Relaxed structures: GeO2

Films of GeO2 with (001) faces were cut to different thicknesses. Each has the bulk's composition, and bare surfaces. The in-plane lattice was held at the bulk's, and all atoms relaxed.

GeO2 (C2/m), relaxed in HSE06:
{"group": "C2/m", "cell": {"a": 13.626, "b": 2.861, "c": 4.506, "beta": 92.58}, "sites": [["Ge", "2a", 0, 0, 0], ["Ge", "4i", 0.1583, 0.5, 0.5259], ["O", "4i", 0.0635, 0.5, 0.8189], ["O", "4i", 0.097, 0, 0.3166], ["O", "4i", 0.2266, 0, 0.711]]}

GeO2 (C2/m), relaxed in r2SCAN+rVV10:
{"group": "C2/m", "cell": {"a": 13.615, "b": 2.866, "c": 4.471, "beta": 92.76}, "sites": [["Ge", "2a", 0, 0, 0], ["Ge", "4i", 0.1586, 0.5, 0.5275], ["O", "4i", 0.0637, 0.5, 0.8184], ["O", "4i", 0.0971, 0, 0.3168], ["O", "4i", 0.2274, 0, 0.7161]]}

The (001) surface of GeO2 (C2/m), 6.0 Å film, relaxed in HSE06:
12
Lattice="2.8619 0 0 -1.431 6.8071 0 0 0 19.1203" pbc="T T F"
O 1.431 0.474 6.408
Ge 1.431 6.735 7.347
O 0 5.578 8.036
O 1.431 3.346 8.578
O 0 1.019 8.811
Ge 0 4.291 9.342
Ge 1.431 1.826 9.778
O 1.431 5.098 10.309
O 0 2.771 10.542
O 1.431 0.539 11.084
Ge 1.431 6.189 11.773
O 0 5.642 12.712

The (001) surface of GeO2 (C2/m), 6.0 Å film, relaxed in PBEsol:
12
Lattice="2.8809 0 0 -1.4404 6.8513 0 0 0 19.1203" pbc="T T F"
O 1.44 0.504 6.396
Ge 1.44 6.779 7.34
O 0 5.605 8.01
O 1.44 3.361 8.558
O 0 1.019 8.822
Ge 0 4.315 9.337
Ge 1.44 1.841 9.784
O 1.44 5.138 10.299
O 0 2.796 10.563
O 1.44 0.552 11.11
Ge 1.44 6.229 11.78
O 0 5.652 12.724

The (001) surface of GeO2 (C2/m), 6.0 Å film, relaxed in r2SCAN:
12
Lattice="2.8691 0 0 -1.4345 6.8197 0 0 0 19.1203" pbc="T T F"
O 1.435 0.504 6.414
Ge 1.435 6.754 7.348
O 0 5.585 8.024
O 1.435 3.346 8.569
O 0 1.014 8.824
Ge 0 4.298 9.335
Ge 1.435 1.83 9.785
O 1.435 5.114 10.297
O 0 2.782 10.552
O 1.435 0.543 11.097
Ge 1.435 6.194 11.773
O 0 5.624 12.706

The (001) surface of GeO2 (C2/m), 6.0 Å film, relaxed in r2SCAN+rVV10:
12
Lattice="2.8666 0 0 -1.4333 6.8092 0 0 0 19.1203" pbc="T T F"
O 1.433 0.524 6.428
Ge 1.433 6.751 7.354
O 0 5.575 8.015
O 1.433 3.334 8.565
O 0 1.006 8.839
Ge 0 4.29 9.328
Ge 1.433 1.828 9.793
O 1.433 5.113 10.282
O 0 2.784 10.555
O 1.433 0.544 11.105
Ge 1.433 6.177 11.767
O 0 5.594 12.692

The (001) surface of GeO2 (C2/m), 10.6 Å film, relaxed in HSE06:
21
Lattice="2.8619 0 0 -1.431 6.8071 0 0 0 23.6433" pbc="T T F"
O 1.431 0.436 6.396
Ge 1.431 6.713 7.348
O 0 5.595 8.079
O 1.431 3.389 8.622
O 0 1.04 8.786
Ge 0 4.333 9.418
Ge 1.431 1.842 9.745
O 1.431 5.119 10.376
O 0 2.729 10.552
O 1.431 0.462 11.024
Ge 1.431 6.347 11.822
O 0 5.424 12.62
O 1.431 3.158 13.092
O 0 0.768 13.267
Ge 0 4.045 13.899
Ge 1.431 1.554 14.226
O 1.431 4.847 14.858
O 0 2.498 15.021
O 1.431 0.292 15.565
Ge 1.431 5.98 16.296
O 0 5.451 17.247

The (001) surface of GeO2 (C2/m), 10.6 Å film, relaxed in PBEsol:
21
Lattice="2.8809 0 0 -1.4404 6.8513 0 0 0 23.6433" pbc="T T F"
O 1.44 0.46 6.373
Ge 1.44 6.757 7.333
O 0 5.625 8.054
O 1.44 3.408 8.597
O 0 1.047 8.782
Ge 0 4.359 9.41
Ge 1.44 1.858 9.741
O 1.44 5.155 10.367
O 0 2.751 10.568
O 1.44 0.469 11.026
Ge 1.44 6.388 11.822
O 0 5.456 12.618
O 1.44 3.174 13.076
O 0 0.77 13.276
Ge 0 4.067 13.902
Ge 1.44 1.566 14.233
O 1.44 4.877 14.862
O 0 2.517 15.046
O 1.44 0.3 15.59
Ge 1.44 6.019 16.31
O 0 5.465 17.27

The (001) surface of GeO2 (C2/m), 10.6 Å film, relaxed in r2SCAN:
21
Lattice="2.8691 0 0 -1.4345 6.8197 0 0 0 23.6433" pbc="T T F"
O 1.435 0.463 6.402
Ge 1.435 6.735 7.351
O 0 5.608 8.076
O 1.435 3.395 8.617
O 0 1.044 8.795
Ge 0 4.343 9.417
Ge 1.435 1.85 9.754
O 1.435 5.135 10.374
O 0 2.742 10.567
O 1.435 0.468 11.028
Ge 1.435 6.359 11.822
O 0 5.429 12.615
O 1.435 3.155 13.077
O 0 0.763 13.27
Ge 0 4.048 13.89
Ge 1.435 1.554 14.226
O 1.435 4.854 14.848
O 0 2.503 15.026
O 1.435 0.29 15.567
Ge 1.435 5.982 16.292
O 0 5.435 17.241

The (001) surface of GeO2 (C2/m), 10.6 Å film, relaxed in r2SCAN+rVV10:
21
Lattice="2.8666 0 0 -1.4333 6.8092 0 0 0 23.6433" pbc="T T F"
O 1.433 0.483 6.424
Ge 1.433 6.736 7.367
O 0 5.604 8.084
O 1.433 3.39 8.624
O 0 1.044 8.816
Ge 0 4.34 9.422
Ge 1.433 1.853 9.769
O 1.433 5.134 10.373
O 0 2.749 10.581
O 1.433 0.473 11.037
Ge 1.433 6.349 11.822
O 0 5.415 12.606
O 1.433 3.139 13.062
O 0 0.754 13.27
Ge 0 4.035 13.874
Ge 1.433 1.548 14.221
O 1.433 4.844 14.827
O 0 2.499 15.019
O 1.433 0.285 15.56
Ge 1.433 5.962 16.276
O 0 5.405 17.22

The (001) surface of GeO2 (C2/m), 15.1 Å film, relaxed in HSE06:
30
Lattice="2.8619 0 0 -1.431 6.8071 0 0 0 28.1663" pbc="T T F"
O 1.431 0.433 6.406
Ge 1.431 6.711 7.357
O 0 5.592 8.088
O 1.431 3.386 8.631
O 0 1.038 8.794
Ge 0 4.33 9.426
Ge 1.431 1.84 9.754
O 1.431 5.116 10.384
O 0 2.728 10.561
O 1.431 0.462 11.033
Ge 1.431 6.34 11.828
O 0 5.432 12.633
O 1.431 3.185 13.132
O 0 0.775 13.272
Ge 0 4.084 13.957
Ge 1.431 1.573 14.209
O 1.431 4.881 14.895
O 0 2.471 15.035
O 1.431 0.225 15.534
Ge 1.431 6.123 16.338
O 0 5.195 17.134
O 1.431 2.929 17.606
O 0 0.541 17.782
Ge 0 3.817 18.413
Ge 1.431 1.327 18.74
O 1.431 4.619 19.372
O 0 2.271 19.535
O 1.431 0.065 20.078
Ge 1.431 5.753 20.809
O 0 5.224 21.761

The (001) surface of GeO2 (C2/m), 15.1 Å film, relaxed in PBEsol:
30
Lattice="2.8809 0 0 -1.4404 6.8513 0 0 0 28.1663" pbc="T T F"
O 1.44 0.478 6.379
Ge 1.44 6.771 7.336
O 0 5.635 8.051
O 1.44 3.417 8.597
O 0 1.057 8.789
Ge 0 4.37 9.407
Ge 1.44 1.869 9.747
O 1.44 5.169 10.362
O 0 2.767 10.57
O 1.44 0.484 11.035
Ge 1.44 6.39 11.822
O 0 5.464 12.616
O 1.44 3.2 13.109
O 0 0.775 13.283
Ge 0 4.108 13.949
Ge 1.44 1.586 14.217
O 1.44 4.918 14.883
O 0 2.493 15.057
O 1.44 0.229 15.55
Ge 1.44 6.154 16.344
O 0 5.209 17.131
O 1.44 2.926 17.597
O 0 0.524 17.804
Ge 0 3.824 18.42
Ge 1.44 1.324 18.759
O 1.44 4.637 19.377
O 0 2.276 19.569
O 1.44 0.058 20.115
Ge 1.44 5.773 20.83
O 0 5.215 21.788

The (001) surface of GeO2 (C2/m), 15.1 Å film, relaxed in r2SCAN:
30
Lattice="2.8691 0 0 -1.4345 6.8197 0 0 0 28.1663" pbc="T T F"
O 1.435 0.469 6.417
Ge 1.435 6.741 7.365
O 0 5.613 8.09
O 1.435 3.399 8.631
O 0 1.049 8.81
Ge 0 4.347 9.43
Ge 1.435 1.855 9.768
O 1.435 5.14 10.385
O 0 2.749 10.581
O 1.435 0.475 11.043
Ge 1.435 6.359 11.833
O 0 5.441 12.632
O 1.435 3.186 13.12
O 0 0.776 13.279
Ge 0 4.09 13.95
Ge 1.435 1.577 14.216
O 1.435 4.891 14.888
O 0 2.481 15.046
O 1.435 0.226 15.535
Ge 1.435 6.128 16.333
O 0 5.192 17.124
O 1.435 2.918 17.586
O 0 0.527 17.781
Ge 0 3.812 18.398
Ge 1.435 1.32 18.737
O 1.435 4.618 19.357
O 0 2.268 19.536
O 1.435 0.054 20.077
Ge 1.435 5.746 20.801
O 0 5.198 21.75

The (001) surface of GeO2 (C2/m), 15.1 Å film, relaxed in r2SCAN+rVV10:
30
Lattice="2.8666 0 0 -1.4333 6.8092 0 0 0 28.1663" pbc="T T F"
O 1.433 0.474 6.448
Ge 1.433 6.731 7.394
O 0 5.603 8.117
O 1.433 3.39 8.652
O 0 1.046 8.838
Ge 0 4.338 9.453
Ge 1.433 1.852 9.793
O 1.433 5.129 10.406
O 0 2.746 10.609
O 1.433 0.471 11.056
Ge 1.433 6.348 11.846
O 0 5.433 12.644
O 1.433 3.179 13.117
O 0 0.778 13.279
Ge 0 4.081 13.951
Ge 1.433 1.577 14.215
O 1.433 4.88 14.887
O 0 2.479 15.049
O 1.433 0.225 15.522
Ge 1.433 6.119 16.321
O 0 5.187 17.11
O 1.433 2.912 17.557
O 0 0.529 17.76
Ge 0 3.806 18.373
Ge 1.433 1.32 18.713
O 1.433 4.612 19.328
O 0 2.269 19.514
O 1.433 0.055 20.05
Ge 1.433 5.736 20.772
O 0 5.184 21.718

The (001) surface of GeO2 (C2/m), 19.6 Å film, relaxed in PBEsol:
39
Lattice="2.8809 0 0 -1.4404 6.8513 0 0 0 32.6893" pbc="T T F"
O 1.44 0.431 6.379
Ge 1.44 6.733 7.341
O 0 5.606 8.068
O 1.44 3.389 8.606
O 0 1.028 8.784
Ge 0 4.335 9.422
Ge 1.44 1.835 9.746
O 1.44 5.129 10.381
O 0 2.726 10.576
O 1.44 0.444 11.026
Ge 1.44 6.367 11.828
O 0 5.458 12.641
O 1.44 3.2 13.116
O 0 0.775 13.268
Ge 0 4.097 13.967
Ge 1.44 1.577 14.208
O 1.44 4.9 14.905
O 0 2.475 15.058
O 1.44 0.216 15.53
Ge 1.44 6.157 16.345
O 0 5.246 17.159
O 1.44 2.986 17.631
O 0 0.562 17.784
Ge 0 3.885 18.482
Ge 1.44 1.365 18.723
O 1.44 4.687 19.421
O 0 2.262 19.573
O 1.44 0.004 20.049
Ge 1.44 5.946 20.862
O 0 5.017 21.664
O 1.44 2.736 22.113
O 0 0.333 22.308
Ge 0 3.627 22.944
Ge 1.44 1.126 23.267
O 1.44 4.434 23.905
O 0 2.073 24.083
O 0 6.707 24.621
Ge 1.44 5.58 25.348
O 0 5.03 26.311
